Relaxed structures: RuCoNiSi6

In RuCoNiSi6, every Ni atom was replaced by Pd, Ir or Pt. Each began in the structure of RuCoNiSi6, and the atoms and the lattice relaxed within its symmetry.

RuCoPdSi6 (P3m1), unstable to distortion according to a learned potential, relaxed in PBEsol (VASP):
{"group": "P3m1", "cell": {"a": 3.811, "c": 10.223}, "sites": [["Co", "1a", 0, 0, 0.0006], ["Pd", "1b", "1/3", "2/3", 0.3263], ["Ru", "1c", "2/3", "1/3", 0.6728], ["Si", "1a", 0, 0, 0.2189], ["Si", "1a", 0, 0, 0.7784], ["Si", "1b", "1/3", "2/3", 0.0723], ["Si", "1b", "1/3", "2/3", 0.5773], ["Si", "1c", "2/3", "1/3", 0.4359], ["Si", "1c", "2/3", "1/3", 0.9175]]}

RuCoIrSi6 (P3m1), unstable to distortion according to a learned potential, relaxed in PBEsol (VASP):
{"group": "P3m1", "cell": {"a": 3.804, "c": 10.161}, "sites": [["Co", "1a", 0, 0, 0.0007], ["Ir", "1b", "1/3", "2/3", 0.3258], ["Ru", "1c", "2/3", "1/3", 0.6726], ["Si", "1a", 0, 0, 0.2215], ["Si", "1a", 0, 0, 0.7791], ["Si", "1b", "1/3", "2/3", 0.0767], ["Si", "1b", "1/3", "2/3", 0.571], ["Si", "1c", "2/3", "1/3", 0.432], ["Si", "1c", "2/3", "1/3", 0.9206]]}

RuCoPtSi6 (P3m1), unstable to distortion according to a learned potential, relaxed in PBEsol (VASP):
{"group": "P3m1", "cell": {"a": 3.867, "c": 9.977}, "sites": [["Co", "1a", 0, 0, 0.0006], ["Pt", "1b", "1/3", "2/3", 0.3252], ["Ru", "1c", "2/3", "1/3", 0.6724], ["Si", "1a", 0, 0, 0.2246], ["Si", "1a", 0, 0, 0.7726], ["Si", "1b", "1/3", "2/3", 0.0683], ["Si", "1b", "1/3", "2/3", 0.5842], ["Si", "1c", "2/3", "1/3", 0.4308], ["Si", "1c", "2/3", "1/3", 0.9214]]}
